Hexagonal TaReMoP3 from first principles

TaReMoP3 was modelled from TaWMoP3 (P-6; itself made from MoP by substitution) by replacing W by Re.

We optimised the atoms and lattice with plane-wave PBEsol, keeping the symmetry. For comparison we relaxed it with the machine-learned potential PET-OMAD-S.

Computing times, on virtual CPUs of a shared Intel Xeon (Granite Rapids) server
Method | k-points | One run
PBEsol | 8×8×12 | 46 s on 1 CPU
r2SCAN | 8×8×12 | 3 min on 1 CPU
PET-OMAD-S | n/a | under 1 s on 1 CPU
One run is the wall time to compute the 6-atom cell from scratch, at fixed geometry with those k-points, plus any analysis of its bands, orbitals and charges, which differs between methods.

The formation energy's elemental references include orthorhombic P. The plasma energy is the unscreened one, from the bands' slopes on the Fermi surface, which was sampled on a fine grid of its own, and not on the k-mesh. It is not the plasmon's energy, which is shifted by transitions between bands. Among metals that have been measured, Drude fits to optical data mostly come within 10% of such values for simple and noble metals. They are up to about 40% lower for transition metals and their compounds, and lower still for strongly correlated ones. The mean over directions is a root mean square. Spin-orbit coupling can matter with Re and Ta: in tests on metals with 5d elements, it lowered the plasma energy by 5% typically and 17% at most. The resistivity is only the part that phonons cause in a perfect, ordered crystal, by the Boltzmann equation with harmonic phonons and no thermal expansion. In tests, half of 39 compounds measured 1.2 to 2 times PBEsol's, in part from their defects. A third measured more, carbides often several times as much, and a few somewhat less. Spin-orbit coupling is left out, and can matter with Re or Ta: in tests with Ta, W, Re, Ir and Pt, leaving it out put the resistivity 4 to 36% low. The mean over directions is the inverse of the mean conductivity, and is near a polycrystal's value.

{"space_group": "P-6 (No. 174)", "abc_angstrom": [5.607, 5.607, 3.177], "angles": [90, 90, 120], "sites": [["P", "3k", 0.0011, 0.6602, 0.5], ["Mo", "1e", 0.6667, 0.3333, 0], ["Ta", "1a", 0, 0, 0], ["Re", "1c", 0.3333, 0.6667, 0]]}

Method | Formation energy (eV/atom) | Volume per atom (Å³) | Resistivity from phonons at 300 K (mean over directions), in μΩ cm | Drude plasma energy (mean over directions), in eV
PBEsol | −0.696 | 14.41 | 40.8 | 2.96
PET-OMAD-S | −0.694 | 14.38 | n/a | n/a

It has no band gap in PBEsol, and the states at the Fermi level are mainly Mo d, Re d and Ta d.

At 0 K, PBEsol finds no imaginary vibration in a supercell of 72 atoms.